Crystal record: CdAu2Ga (P63/mmc)

CdAu2Ga was modelled from MgAu2Ga (P63/mmc) by replacing Mg by Cd.

We optimised the atoms and lattice with plane-wave r2SCAN in VASP, keeping the symmetry. For comparison we relaxed it with PBEsol (Quantum ESPRESSO) and the machine-learned potential SevenNet-l3i5.

Computing times, on virtual CPUs of a shared Intel Xeon server
Method | k-points | One run
r2SCAN (VASP) | 11×11×5 | not given
r2SCAN (GPAW) | 11×11×5 | 2.5 min on 8 CPUs
PBEsol (Quantum ESPRESSO) | 11×11×5 | not given
SCAN (VASP) | 11×11×5 | not given
MN12-L (VASP) | 11×11×5 | not given
HSE06 (VASP) | 10×10×4 | not given
SevenNet-l3i5 | n/a | under 1 s on 1 CPU
One run is the wall time to compute the 8-atom cell from scratch, at fixed geometry with those k-points, plus any analysis of its bands, orbitals and charges, which differs between methods. HSE06 (VASP) takes its exact exchange from every second k-point along each axis.

The density of states is a broadened average over interpolated bands, and can be 20% or more from the value at the Fermi level itself.

The crystal is hexagonal (P63/mmc). Its primitive cell in fractional coordinates:
a, b, c = 4.416, 4.416, 8.902 Å; α, β, γ = 90°, 90°, 120°
Cd 0.3333 0.6667 0.25
Cd 0.6667 0.3333 0.75
Ga 0 0 0
Ga 0 0 0.5
Au 0.3333 0.6667 0.591
Au 0.6667 0.3333 0.4091
Au 0.6667 0.3333 0.091
Au 0.3333 0.6667 0.909

Formation energy (eV/atom): r2SCAN gives −0.204, PBEsol gives −0.207, SevenNet-l3i5 gives −0.192
Volume per atom (Å³): r2SCAN gives 18.79, PBEsol gives 18.27, SevenNet-l3i5 gives 19.63
Bulk modulus (GPa): SevenNet-l3i5 gives 86
Density of states at E_F (states/eV per atom): r2SCAN gives 0.19, PBEsol gives 0.20

It has no band gap in r2SCAN. It has none in HSE06 either.

At 0 K, SevenNet-l3i5 finds no imaginary vibration in a supercell of 32 atoms.